Tetragonal Pb2ZrTaO6 from first principles

The starting structure is that of BaZrO3 (Pm-3m), with half of the Zr replaced by Ta and Ba replaced by Pb in one ordered arrangement.

How was it computed?
PBEsol: plane-wave DFT (VASP), gave the structure
MACE-MPA-0: machine-learned potential, relaxed for itself

Computing times, on virtual CPUs of a shared server
Method | k-points | One run
PBEsol (VASP) | 7×7×4 | 3 min on 1 CPU
r2SCAN (VASP) | 7×7×4 | 4.5 min on 1 CPU
MACE-MPA-0 | n/a | under 1 s on 1 CPU
One run is the wall time to compute the 10-atom cell from scratch, at fixed geometry with those k-points, plus any analysis of its bands, orbitals and charges, which differs between methods.

A machine-learned potential finds that this structure, once disturbed, distorts and gains at least 13 meV per atom. The density of states is a broadened average over interpolated bands, and can be 20% or more from the value at the Fermi level itself.

Where are the atoms?
The crystal is tetragonal (P4/mmm). Its primitive cell in extended XYZ format, in Å:
10
Lattice="4.0958 0 0 0 4.0958 0 0 0 8.1876" pbc="T T T"
O 0 2.048 0
O 2.048 0 0
O 2.048 2.048 6.208
O 0 2.048 4.094
O 2.048 0 4.094
O 2.048 2.048 1.98
Zr 2.048 2.048 4.094
Ta 2.048 2.048 0
Pb 0 0 6.116
Pb 0 0 2.072

What is known of its stability?
At 0 K, MACE-MPA-0 finds it unstable, with imaginary vibration at the zone centre (down to 111i cm⁻¹).

What does the calculation predict?
Formation energy (eV/atom): PBEsol gives −2.329, MACE-MPA-0 gives −2.388
Volume per atom (Å³): PBEsol gives 13.73, MACE-MPA-0 gives 14.27
Density of states at E_F (states/eV per atom): PBEsol gives 0.32

It has no band gap in PBEsol, and the states at the Fermi level are mainly Ta d and Pb p.